Computed properties of Ta3Cr3N4 (P4mm)

This crystal was modelled from Nb3W3N4 (P4mm; itself made from Ta3Mo3N4 by substitution) by replacing Nb by Ta, then replacing W by Cr.

How was it computed?
Quantum ESPRESSO relaxed the cell in PBEsol, with GBRV 1.5 ultrasoft PBEsol pseudopotentials, cutoffs of 50 Ry for the orbitals and 400 Ry for the density, and Gaussian smearing of 0.1 eV. A copy was also relaxed with the machine-learned potential PET-OMat-S and PBE (VASP).

Computing times, on virtual CPUs of a shared server
Method | k-points | One run
PBEsol (Quantum ESPRESSO) | 10×10×3 | 3.7 min on 8 CPUs
PBE (VASP) | 10×10×3 | not given
LAK (VASP) | 10×10×3 | not given
PET-OMat-S | n/a | under 1 s on 1 CPU
One run is the wall time to compute the 10-atom cell from scratch, at fixed geometry with those k-points, plus any analysis of its bands, orbitals and charges, which differs between methods.

The density of states is a broadened average over interpolated bands, and can be 20% or more from the value at the Fermi level itself. The properties listed below are for a state without spin. A further run found that under PBEsol a magnetic state lies lower, so the missing moment comes from the set-up and isn't that functional's prediction. A review of the runs doubts the formation energy and density of states from LAK (VASP), as a missing or small moment may come from starting with too little spin, or none.

Where are the atoms?
The crystal is tetragonal (P4mm). Its primitive cell in fractional coordinates:
a, b, c = 2.969, 2.969, 11.747 Å; α, β, γ = 90°, 90°, 90°
N 0.5 0.5 0.3229
N 0 0 0.8313
N 0 0 0.1672
N 0.5 0.5 0.6723
Ta 0 0 0.6388
Ta 0 0 0.3518
Ta 0.5 0.5 0.8627
Cr 0 0 0.0094
Cr 0.5 0.5 0.4971
Cr 0.5 0.5 0.1465

What does the calculation predict?
Property | PBEsol | PET-OMat-S | PBE
Formation energy (eV/atom) | −0.868 | −0.747 | −0.697
Volume per atom (Å³) | 10.35 | 10.77 | 10.68
Bulk modulus (GPa) | n/a | 283 | n/a
Density of states at E_F (states/eV per atom) | 0.62 | n/a | 0.66

It has no band gap in PBEsol, and the states at the Fermi level are mainly Cr d.

What is known of its stability?
At 0 K, PET-OMat-S finds no imaginary vibration in a supercell of 40 atoms.